Relaxed structures: PtSi

Films of PtSi with (001) faces were cut to different thicknesses. Each has the bulk's composition, and bare surfaces. The in-plane lattice was held at the bulk's, and all atoms relaxed.

The (001) surface of PtSi (Pnma), 9.0 Å film, relaxed in PBE (VASP):
12
Lattice="5.6562 0 0 0 3.6358 0 0 0 20.9696" pbc="T T F"
Si 3.893 0.909 6.476
Pt 5.619 2.727 7.366
Pt 2.865 2.727 7.741
Si 1.139 0.909 8.361
Si 4.546 2.727 9.521
Pt 2.774 0.909 10.16
Pt 5.602 0.909 10.81
Si 1.718 2.727 11.448
Si 3.967 0.909 12.609
Pt 0.037 2.727 13.229
Pt 2.791 2.727 13.603
Si 1.065 0.909 14.494

The (001) surface of PtSi (Pnma), 12.0 Å film, relaxed in PBE (VASP):
16
Lattice="5.6562 0 0 0 3.6358 0 0 0 23.9587" pbc="T T F"
Si 3.915 0.909 6.503
Pt 5.647 2.727 7.348
Pt 2.888 2.727 7.768
Si 1.138 0.909 8.374
Si 4.599 2.727 9.513
Pt 2.805 0.909 10.16
Pt 5.627 0.909 10.811
Si 1.79 2.727 11.467
Si 3.866 0.909 12.491
Pt 0.029 2.727 13.147
Pt 2.852 2.727 13.799
Si 1.057 0.909 14.446
Si 4.518 2.727 15.585
Pt 2.768 0.909 16.191
Pt 0.009 0.909 16.611
Si 1.741 2.727 17.455
